Relaxed structures: VMnIrNi

In VMnIrNi, every V atom was replaced by Cr or Ta. Each began in the structure of VMnIrNi, and the atoms and the lattice relaxed within its symmetry.

VMnIrNi (Pmmm), spin-polarized, relaxed in WC (GPAW) (doubtful):
{"group": "Pmmm", "cell": {"a": 3.597, "b": 3.664, "c": 3.687}, "sites": [["Ir", "1d", 0.5, 0, 0.5], ["Mn", "1f", 0.5, 0.5, 0], ["Ni", "1g", 0, 0.5, 0.5], ["V", "1a", 0, 0, 0]]}

CrMnIrNi (Pmmm), not the ground state, relaxed in WC (GPAW) (doubtful):
{"group": "Pmmm", "cell": {"a": 3.541, "b": 3.574, "c": 3.668}, "sites": [["Cr", "1a", 0, 0, 0], ["Ir", "1d", 0.5, 0, 0.5], ["Mn", "1f", 0.5, 0.5, 0], ["Ni", "1g", 0, 0.5, 0.5]]}

CrMnIrNi (Pmmm), not the ground state, relaxed in r2SCAN (our DFT code) (doubtful):
{"group": "Pmmm", "cell": {"a": 3.53, "b": 3.572, "c": 3.686}, "sites": [["Cr", "1a", 0, 0, 0], ["Ir", "1d", 0.5, 0, 0.5], ["Mn", "1f", 0.5, 0.5, 0], ["Ni", "1g", 0, 0.5, 0.5]]}

TaMnIrNi (Pmmm), spin-polarized, relaxed in WC (GPAW) (doubtful):
{"group": "Pmmm", "cell": {"a": 3.732, "b": 3.743, "c": 3.802}, "sites": [["Ir", "1g", 0, 0.5, 0.5], ["Mn", "1f", 0.5, 0.5, 0], ["Ni", "1d", 0.5, 0, 0.5], ["Ta", "1a", 0, 0, 0]]}

TaMnIrNi (Pmmm), held on the lattice of VMnIrNi, spin-polarized, relaxed in PBEsol (VASP):
{"group": "Pmmm", "cell": {"a": 3.579, "b": 3.656, "c": 3.673}, "sites": [["Ir", "1d", 0.5, 0, 0.5], ["Mn", "1f", 0.5, 0.5, 0], ["Ni", "1g", 0, 0.5, 0.5], ["Ta", "1a", 0, 0, 0]]}

TaMnIrNi (Pmmm), held on the lattice of VMnIrNi, spin-polarized, relaxed in WC (GPAW):
{"group": "Pmmm", "cell": {"a": 3.597, "b": 3.664, "c": 3.687}, "sites": [["Ir", "1d", 0.5, 0, 0.5], ["Mn", "1f", 0.5, 0.5, 0], ["Ni", "1g", 0, 0.5, 0.5], ["Ta", "1a", 0, 0, 0]]}
